Computed properties of NaLiGaH2 (I4mm)

The starting structure is that of Li2PdH2 (I4/mmm), with Pd replaced by Ga and half of the Li replaced by Na in one ordered arrangement.

PBE: plane-wave DFT (Quantum ESPRESSO), gave the structure
PET-OMat-S: machine-learned potential, relaxed for itself

Computing times, on virtual CPUs of a shared server
Method | k-points | One run
PBE (Quantum ESPRESSO) | 12×12×12 | 78 s on 4 CPUs
PET-OMat-S | n/a | under 1 s on 1 CPU
One run is the wall time to compute the 5-atom cell from scratch, at fixed geometry with those k-points, plus any analysis of its bands, orbitals and charges, which differs between methods.

The density of states is a broadened average over interpolated bands, and can be 20% or more from the value at the Fermi level itself. The orbitals' densities at the program's own Fermi level add up to more than the PBE density of states. Two such values in three are over 10% too low, and some by half.

The crystal is tetragonal (I4mm). Its primitive cell in POSCAR format:
NaLiGaH2
1.0
0 -3.0121 0
-3.0121 0 0
1.5061 -1.5061 -7.1802
H Li Na Ga
2 1 1 1
Direct
0.7982 0.2018 0.4036
0.1524 0.8476 0.6953
0.6733 0.3267 0.6535
0.3504 0.6496 0.2992
0.0258 0.9742 0.9484

At 0 K, PET-OMat-S finds no imaginary vibration in a supercell of 80 atoms.

Formation energy (eV/atom): PBE gives −0.137, PET-OMat-S gives −0.159
Volume per atom (Å³): PBE gives 13.03, PET-OMat-S gives 13.03
Bulk modulus (GPa): PET-OMat-S gives 30
Density of states at E_F (states/eV per atom): PBE gives 0.10

It has no band gap in PBE, and the states at the Fermi level are mainly Ga p.